Relaxed structures: HfWO5

In HfWO5, every Hf atom was replaced by Ge or Pb. Each began in the structure of HfWO5, and the atoms and the lattice relaxed within its symmetry.

GeWO5 (Pm), relaxed in PBEsol (VASP):
{"group": "Pm", "cell": {"a": 6.0, "b": 3.637, "c": 7.289, "beta": 92.7}, "sites": [["Ge", "1a", 0.4565, 0, 0.4592], ["Ge", "1a", 0.989, 0, 0.2475], ["O", "1a", 0.1155, 0, 0.5123], ["O", "1a", 0.2934, 0, 0.8609], ["O", "1a", 0.3066, 0, 0.2104], ["O", "1a", 0.6793, 0, 0.2832], ["O", "1a", 0.6951, 0, 0.6499], ["O", "1a", 0.8619, 0, 0.9956], ["O", "1b", 0.0022, 0.5, 0.2503], ["O", "1b", 0.0127, 0.5, 0.7724], ["O", "1b", 0.4445, 0.5, 0.4976], ["O", "1b", 0.5645, 0.5, 0.9898], ["W", "1a", 0.5253, 0, 0.0317], ["W", "1a", 0.9795, 0, 0.7392]]}

PbWO5 (Pm), unstable to distortion according to a learned potential, relaxed in r2SCAN (VASP):
{"group": "Pm", "cell": {"a": 6.591, "b": 3.763, "c": 7.813, "beta": 90.85}, "sites": [["O", "1a", 0.1252, 0, 0.5351], ["O", "1a", 0.3069, 0, 0.1847], ["O", "1a", 0.3112, 0, 0.8554], ["O", "1a", 0.6529, 0, 0.2527], ["O", "1a", 0.7478, 0, 0.6323], ["O", "1a", 0.8247, 0, 0.9632], ["O", "1b", 0.0177, 0.5, 0.7773], ["O", "1b", 0.0208, 0.5, 0.3073], ["O", "1b", 0.4583, 0.5, 0.5613], ["O", "1b", 0.5441, 0.5, 0.0013], ["Pb", "1a", 0.4506, 0, 0.4636], ["Pb", "1a", 0.9724, 0, 0.2163], ["W", "1a", 0.5082, 0, 0.0163], ["W", "1a", 0.9851, 0, 0.7331]]}

PbWO5 (Pm), unstable to distortion according to a learned potential, relaxed in PBEsol (VASP):
{"group": "Pm", "cell": {"a": 6.567, "b": 3.765, "c": 7.811, "beta": 91.38}, "sites": [["O", "1a", 0.1249, 0, 0.5352], ["O", "1a", 0.3037, 0, 0.8578], ["O", "1a", 0.3084, 0, 0.1853], ["O", "1a", 0.6533, 0, 0.2503], ["O", "1a", 0.7474, 0, 0.6318], ["O", "1a", 0.8222, 0, 0.9622], ["O", "1b", 0.0163, 0.5, 0.7771], ["O", "1b", 0.0244, 0.5, 0.3099], ["O", "1b", 0.4632, 0.5, 0.5622], ["O", "1b", 0.541, 0.5, 0.9991], ["Pb", "1a", 0.4507, 0, 0.4625], ["Pb", "1a", 0.9743, 0, 0.2161], ["W", "1a", 0.5092, 0, 0.0159], ["W", "1a", 0.987, 0, 0.7345]]}

PbWO5 (Pm), held on the lattice of HfWO5, relaxed in r2SCAN (VASP):
{"group": "Pm", "cell": {"a": 6.38, "b": 3.781, "c": 7.496, "beta": 92.03}, "sites": [["O", "1a", 0.109, 0, 0.5267], ["O", "1a", 0.302, 0, 0.1753], ["O", "1a", 0.3112, 0, 0.8288], ["O", "1a", 0.6458, 0, 0.2654], ["O", "1a", 0.7495, 0, 0.6329], ["O", "1a", 0.8251, 0, 0.9722], ["O", "1b", 0.0205, 0.5, 0.7873], ["O", "1b", 0.062, 0.5, 0.2283], ["O", "1b", 0.4665, 0.5, 0.5727], ["O", "1b", 0.5412, 0.5, 0.9963], ["Pb", "1a", 0.4391, 0, 0.4819], ["Pb", "1a", 0.9658, 0, 0.2591], ["W", "1a", 0.5036, 0, 0.0139], ["W", "1a", 0.9847, 0, 0.7593]]}

PbWO5 (Pm), held on the lattice of HfWO5, relaxed in PBEsol (VASP):
{"group": "Pm", "cell": {"a": 6.361, "b": 3.779, "c": 7.477, "beta": 92.3}, "sites": [["O", "1a", 0.1082, 0, 0.5277], ["O", "1a", 0.3023, 0, 0.1757], ["O", "1a", 0.3075, 0, 0.8282], ["O", "1a", 0.6455, 0, 0.2636], ["O", "1a", 0.7493, 0, 0.631], ["O", "1a", 0.8226, 0, 0.9725], ["O", "1b", 0.0178, 0.5, 0.789], ["O", "1b", 0.0689, 0.5, 0.2285], ["O", "1b", 0.4702, 0.5, 0.5752], ["O", "1b", 0.5386, 0.5, 0.9943], ["Pb", "1a", 0.4386, 0, 0.4811], ["Pb", "1a", 0.9667, 0, 0.2593], ["W", "1a", 0.5045, 0, 0.0131], ["W", "1a", 0.9852, 0, 0.7606]]}
